Relaxed structures: Al5PAsSb3

In Al5PAsSb3, one Al atom in 20 (next to 3 P and 1 Sb) was replaced by Si, Zn or Ge. All runs used one cell of 40 atoms, in which the atoms and the lattice relaxed.

Al5PAsSb3 (R3m), relaxed in r2SCAN+rVV10:
{"group": "R3m", "cell": {"a": 4.186, "c": 51.404}, "sites": [["Al", "3a", 0, 0, 0.0012], ["Al", "3a", 0, 0, 0.2048], ["Al", "3a", 0, 0, 0.3967], ["Al", "3a", 0, 0, 0.5971], ["Al", "3a", 0, 0, 0.8007], ["As", "3a", 0, 0, 0.049], ["P", "3a", 0, 0, 0.251], ["Sb", "3a", 0, 0, 0.4484], ["Sb", "3a", 0, 0, 0.6488], ["Sb", "3a", 0, 0, 0.8523]]}

Si substituting for Al (next to 3 P and 1 Sb) in Al5PAsSb3 (R3m), 1 in 20, spin-polarized, relaxed in r2SCAN:
{"group": "R3m", "cell": {"a": 8.417, "c": 51.252}, "sites": [["Al", "3a", 0, 0, 0.1986], ["Al", "3a", 0, 0, 0.604], ["Al", "3a", 0, 0, 0.7951], ["Al", "3a", 0, 0, 0.9986], ["Al", "9b", 0.0001, 0.5001, 0.9995], ["Al", "9b", 0.0006, 0.5003, 0.1993], ["Al", "9b", 0.1669, 0.3339, 0.9366], ["Al", "9b", 0.1674, 0.3348, 0.1281], ["Al", "9b", 0.1675, 0.3349, 0.7363], ["As", "3a", 0, 0, 0.9506], ["As", "9b", 0.0019, 0.501, 0.9514], ["P", "3a", 0, 0, 0.7488], ["P", "9b", 0.0005, 0.5002, 0.7484], ["Sb", "3a", 0, 0, 0.1467], ["Sb", "3a", 0, 0, 0.353], ["Sb", "3a", 0, 0, 0.5519], ["Sb", "9b", 0.0003, 0.5002, 0.1474], ["Sb", "9b", 0.1671, 0.3342, 0.8846], ["Sb", "9b", 0.1673, 0.3345, 0.6845], ["Si", "3a", 0, 0, 0.4044]]}

Si substituting for Al (next to 3 P and 1 Sb) in Al5PAsSb3 (R3m), 1 in 20, spin-polarized, relaxed in PBEsol:
{"group": "R3m", "cell": {"a": 8.393, "c": 51.089}, "sites": [["Al", "3a", 0, 0, 0.3018], ["Al", "3a", 0, 0, 0.5015], ["Al", "3a", 0, 0, 0.705], ["Al", "3a", 0, 0, 0.8958], ["Al", "9b", 0.0008, 0.5004, 0.8967], ["Al", "9b", 0.0013, 0.5006, 0.0968], ["Al", "9b", 0.0028, 0.5014, 0.7054], ["Al", "9b", 0.1667, 0.3334, 0.8337], ["Al", "9b", 0.167, 0.3341, 0.634], ["As", "3a", 0, 0, 0.5495], ["As", "9b", 0.1677, 0.3354, 0.8819], ["P", "3a", 0, 0, 0.7514], ["P", "9b", 0.003, 0.5015, 0.7519], ["Sb", "3a", 0, 0, 0.1469], ["Sb", "3a", 0, 0, 0.3538], ["Sb", "3a", 0, 0, 0.9479], ["Sb", "9b", 0.0015, 0.5007, 0.9487], ["Sb", "9b", 0.0015, 0.5008, 0.1486], ["Sb", "9b", 0.1668, 0.3335, 0.6858], ["Si", "3a", 0, 0, 0.0957]]}

Si substituting for Al (next to 3 P and 1 Sb) in Al5PAsSb3 (R3m), 1 in 20, spin-polarized, relaxed in r2SCAN+rVV10:
{"group": "R3m", "cell": {"a": 8.392, "c": 51.109}, "sites": [["Al", "3a", 0, 0, 0.1041], ["Al", "3a", 0, 0, 0.295], ["Al", "3a", 0, 0, 0.4985], ["Al", "3a", 0, 0, 0.6986], ["Al", "9b", 0.0003, 0.5002, 0.4995], ["Al", "9b", 0.0007, 0.5004, 0.6993], ["Al", "9b", 0.167, 0.3339, 0.4366], ["Al", "9b", 0.1674, 0.3348, 0.2363], ["Al", "9b", 0.1675, 0.3351, 0.628], ["As", "3a", 0, 0, 0.4506], ["As", "9b", 0.002, 0.501, 0.4514], ["P", "3a", 0, 0, 0.2487], ["P", "9b", 0.1668, 0.3335, 0.5816], ["Sb", "3a", 0, 0, 0.052], ["Sb", "3a", 0, 0, 0.6466], ["Sb", "3a", 0, 0, 0.8531], ["Sb", "9b", 0.0003, 0.5002, 0.6475], ["Sb", "9b", 0.1671, 0.3343, 0.3847], ["Sb", "9b", 0.1673, 0.3346, 0.1845], ["Si", "3a", 0, 0, 0.9044]]}

Zn substituting for Al (next to 3 P and 1 Sb) in Al5PAsSb3 (R3m), 1 in 20, relaxed in r2SCAN:
{"group": "R3m", "cell": {"a": 8.354, "c": 51.866}, "sites": [["Al", "3a", 0, 0, 0.1031], ["Al", "3a", 0, 0, 0.2943], ["Al", "3a", 0, 0, 0.4988], ["Al", "3a", 0, 0, 0.6995], ["Al", "9b", 0.0004, 0.5002, 0.1033], ["Al", "9b", 0.0029, 0.5015, 0.2941], ["Al", "9b", 0.0039, 0.502, 0.4984], ["Al", "9b", 0.1667, 0.3334, 0.032], ["Al", "9b", 0.1696, 0.3392, 0.2371], ["As", "3a", 0, 0, 0.4512], ["As", "9b", 0.1669, 0.3339, 0.7842], ["P", "3a", 0, 0, 0.2488], ["P", "9b", 0.002, 0.501, 0.2489], ["Sb", "3a", 0, 0, 0.0515], ["Sb", "3a", 0, 0, 0.6486], ["Sb", "3a", 0, 0, 0.8525], ["Sb", "9b", 0.0009, 0.5004, 0.6476], ["Sb", "9b", 0.0012, 0.5006, 0.0518], ["Sb", "9b", 0.0014, 0.5007, 0.8517], ["Zn", "3a", 0, 0, 0.904]]}

Zn substituting for Al (next to 3 P and 1 Sb) in Al5PAsSb3 (R3m), 1 in 20, relaxed in PBEsol:
{"group": "R3m", "cell": {"a": 8.326, "c": 51.738}, "sites": [["Al", "3a", 0, 0, 0.1031], ["Al", "3a", 0, 0, 0.2942], ["Al", "3a", 0, 0, 0.4989], ["Al", "3a", 0, 0, 0.6995], ["Al", "9b", 0, 0.5, 0.6986], ["Al", "9b", 0.0005, 0.5002, 0.1034], ["Al", "9b", 0.0031, 0.5015, 0.2939], ["Al", "9b", 0.0046, 0.5023, 0.4985], ["Al", "9b", 0.1695, 0.339, 0.2372], ["As", "3a", 0, 0, 0.4513], ["As", "9b", 0.1669, 0.3338, 0.7842], ["P", "3a", 0, 0, 0.2486], ["P", "9b", 0.0001, 0.5001, 0.2487], ["Sb", "3a", 0, 0, 0.0516], ["Sb", "3a", 0, 0, 0.6486], ["Sb", "3a", 0, 0, 0.8529], ["Sb", "9b", 0.0011, 0.5006, 0.6475], ["Sb", "9b", 0.0014, 0.5007, 0.0519], ["Sb", "9b", 0.0018, 0.5009, 0.8519], ["Zn", "3a", 0, 0, 0.9043]]}

Zn substituting for Al (next to 3 P and 1 Sb) in Al5PAsSb3 (R3m), 1 in 20, relaxed in r2SCAN+rVV10:
{"group": "R3m", "cell": {"a": 8.328, "c": 51.737}, "sites": [["Al", "3a", 0, 0, 0.1031], ["Al", "3a", 0, 0, 0.2943], ["Al", "3a", 0, 0, 0.4988], ["Al", "3a", 0, 0, 0.6995], ["Al", "9b", 0.0004, 0.5002, 0.1033], ["Al", "9b", 0.0029, 0.5015, 0.2941], ["Al", "9b", 0.0041, 0.5021, 0.4984], ["Al", "9b", 0.1667, 0.3333, 0.032], ["Al", "9b", 0.1695, 0.339, 0.2371], ["As", "3a", 0, 0, 0.4512], ["As", "9b", 0.1669, 0.3338, 0.7842], ["P", "3a", 0, 0, 0.2487], ["P", "9b", 0.0016, 0.5008, 0.2488], ["Sb", "3a", 0, 0, 0.0516], ["Sb", "3a", 0, 0, 0.6487], ["Sb", "3a", 0, 0, 0.8527], ["Sb", "9b", 0.001, 0.5005, 0.6476], ["Sb", "9b", 0.0013, 0.5007, 0.0519], ["Sb", "9b", 0.0015, 0.5007, 0.8517], ["Zn", "3a", 0, 0, 0.9041]]}

Ge substituting for Al (next to 3 P and 1 Sb) in Al5PAsSb3 (R3m), 1 in 20, spin-polarized, relaxed in r2SCAN:
{"group": "R3m", "cell": {"a": 8.431, "c": 51.374}, "sites": [["Al", "3a", 0, 0, 0.3004], ["Al", "3a", 0, 0, 0.5012], ["Al", "3a", 0, 0, 0.705], ["Al", "3a", 0, 0, 0.8966], ["Al", "9b", 0.0012, 0.5006, 0.5009], ["Al", "9b", 0.0018, 0.5009, 0.0971], ["Al", "9b", 0.1668, 0.3336, 0.2301], ["Al", "9b", 0.1668, 0.3337, 0.6342], ["Al", "9b", 0.1675, 0.3351, 0.0381], ["As", "3a", 0, 0, 0.5491], ["As", "9b", 0.1671, 0.3341, 0.8823], ["Ge", "3a", 0, 0, 0.0959], ["P", "3a", 0, 0, 0.7512], ["P", "9b", 0.1728, 0.3456, 0.0843], ["Sb", "3a", 0, 0, 0.1486], ["Sb", "3a", 0, 0, 0.352], ["Sb", "3a", 0, 0, 0.9485], ["Sb", "9b", 0.0007, 0.5003, 0.1489], ["Sb", "9b", 0.1668, 0.3336, 0.686], ["Sb", "9b", 0.167, 0.334, 0.2819]]}

Ge substituting for Al (next to 3 P and 1 Sb) in Al5PAsSb3 (R3m), 1 in 20, spin-polarized, relaxed in PBEsol:
{"group": "R3m", "cell": {"a": 8.407, "c": 51.216}, "sites": [["Al", "3a", 0, 0, 0.3006], ["Al", "3a", 0, 0, 0.5012], ["Al", "3a", 0, 0, 0.705], ["Al", "3a", 0, 0, 0.8964], ["Al", "9b", 0.0013, 0.5006, 0.5008], ["Al", "9b", 0.0014, 0.5007, 0.097], ["Al", "9b", 0.1667, 0.3335, 0.23], ["Al", "9b", 0.1669, 0.3337, 0.6342], ["Al", "9b", 0.1673, 0.3345, 0.0383], ["As", "3a", 0, 0, 0.5492], ["As", "9b", 0.1671, 0.3342, 0.8823], ["Ge", "3a", 0, 0, 0.0959], ["P", "3a", 0, 0, 0.7513], ["P", "9b", 0.1717, 0.3434, 0.0845], ["Sb", "3a", 0, 0, 0.1485], ["Sb", "3a", 0, 0, 0.3522], ["Sb", "3a", 0, 0, 0.9484], ["Sb", "9b", 0.0008, 0.5004, 0.1487], ["Sb", "9b", 0.1668, 0.3336, 0.686], ["Sb", "9b", 0.1669, 0.3339, 0.2819]]}

Ge substituting for Al (next to 3 P and 1 Sb) in Al5PAsSb3 (R3m), 1 in 20, spin-polarized, relaxed in r2SCAN+rVV10:
{"group": "R3m", "cell": {"a": 8.406, "c": 51.226}, "sites": [["Al", "3a", 0, 0, 0.3004], ["Al", "3a", 0, 0, 0.5013], ["Al", "3a", 0, 0, 0.705], ["Al", "3a", 0, 0, 0.8965], ["Al", "9b", 0.0011, 0.5005, 0.5009], ["Al", "9b", 0.0016, 0.5008, 0.0971], ["Al", "9b", 0.1668, 0.3336, 0.23], ["Al", "9b", 0.1669, 0.3337, 0.6342], ["Al", "9b", 0.1675, 0.335, 0.0382], ["As", "3a", 0, 0, 0.5492], ["As", "9b", 0.1671, 0.3343, 0.8823], ["Ge", "3a", 0, 0, 0.0958], ["P", "3a", 0, 0, 0.7513], ["P", "9b", 0.1726, 0.3451, 0.0844], ["Sb", "3a", 0, 0, 0.1484], ["Sb", "3a", 0, 0, 0.352], ["Sb", "3a", 0, 0, 0.9484], ["Sb", "9b", 0.0007, 0.5003, 0.1489], ["Sb", "9b", 0.1668, 0.3337, 0.686], ["Sb", "9b", 0.167, 0.334, 0.2819]]}
